Cr3WSb4 (P2/m)

The starting structure is that of CrSb (P6_3/mmc), with 1/4 of the Cr replaced by W in one ordered arrangement.

The geometry is from PBEsol (VASP, 500 eV cutoff) under symmetry constraints. Single-point runs followed with SCAN (VASP). Values from the machine-learned potential MACE-MPA-0 follow a separate relaxation.

Computing times, on virtual CPUs of a shared server
Method | k-points | One run
PBEsol (VASP) | 7×10×6 | 5.1 min on 16 CPUs
SCAN (VASP) | 7×10×6 | 11 min on 16 CPUs
MACE-MPA-0 | n/a | under 1 s on 1 CPU
One run is the wall time to compute the 8-atom cell from scratch, at fixed geometry with those k-points, plus any analysis of its bands, orbitals and charges, which differs between methods.

A machine-learned potential finds that this structure, once disturbed, distorts and gains at least 24 meV per atom. The density of states is a broadened average over interpolated bands, and can be 20% or more from the value at the Fermi level itself. The spins were started parallel, and another order may lie lower.

Property | Method and value
Formation energy (eV/atom) | PBEsol gives 0.284, MACE-MPA-0 gives 0.250
Spin moment per atom (μB) | PBEsol gives 1.01, SCAN gives 1.08
Volume per atom (Å³) | PBEsol gives 19.68, MACE-MPA-0 gives 21.10
Bulk modulus (GPa) | MACE-MPA-0 gives 76
Density of states at E_F (states/eV per atom) | PBEsol gives 0.64, SCAN gives 0.54

It has no band gap in PBEsol, and the states at the Fermi level are mainly Cr d and W d.

At 0 K, MACE-MPA-0 finds it unstable, with imaginary vibration at the zone centre (down to 67i cm⁻¹). In PBEsol it is unstable against its elements.

The crystal is monoclinic (P2/m). Its primitive cell in POSCAR format:
Cr3WSb4
1.0
5.6557 0 -0.0038
0 3.947 0
-0.0045 0 7.052
Cr Sb W
3 4 1
Direct
0 0 0
0.5 0 0
0.5 0.5 0.5
0.7477 0.5 0.1667
0.2523 0.5 0.8333
0.7401 0 0.6762
0.2599 0 0.3238
0 0.5 0.5